Computed properties of Nb2Os3Co (R-3m)

Nb2Os3Co was modelled from Nb2Fe3Co (R-3m) by replacing Fe by Os.

VASP relaxed the cell in r2SCAN, with PBE PAW potentials (Co, Nb_sv, Os), a 500 eV cutoff, Gaussian smearing of 0.1 eV. A copy was also relaxed with the machine-learned potential MACE-MPA-0.

Computing times, on virtual CPUs of a shared AMD EPYC server
Method | k-points | One run
r2SCAN (VASP) | 10×10×10 | not given
r2SCAN (GPAW) | 10×10×10 | 6 min on 8 CPUs
MS-PBEl (VASP) | 10×10×10 | not given
MACE-MPA-0 | n/a | under 1 s on 1 CPU
One run is the wall time to compute the 6-atom cell from scratch, at fixed geometry with those k-points, plus any analysis of its bands, orbitals and charges, which differs between methods.

A machine-learned potential finds that this structure, once disturbed, distorts and gains at least 6 meV per atom. The properties listed below are for a state with no moment on Co. The density of states is a broadened average over interpolated bands, and can be 20% or more from the value at the Fermi level itself.

The crystal is trigonal (R-3m). Its primitive cell in POSCAR format:
Nb2Os3Co
1.0
2.5427 1.468 4.0239
-2.5427 1.468 4.0239
0 -2.9361 4.0239
Os Co Nb
3 1 2
Direct
0 0 0.5
0.5 0 0
0 0.5 0
0 0 0
0.3731 0.3731 0.3731
0.6269 0.6269 0.6269

At 0 K, MACE-MPA-0 finds it unstable, with imaginary vibration at the zone centre (down to 67i cm⁻¹).

Formation energy (eV/atom): r2SCAN gives −0.091, MACE-MPA-0 gives −0.095
Volume per atom (Å³): r2SCAN gives 15.02, MACE-MPA-0 gives 15.18
Bulk modulus (GPa): MACE-MPA-0 gives 290
Density of states at E_F (states/eV per atom): r2SCAN gives 0.95

It has no band gap in r2SCAN, and the states at the Fermi level are mainly Os d, Nb d and Co d.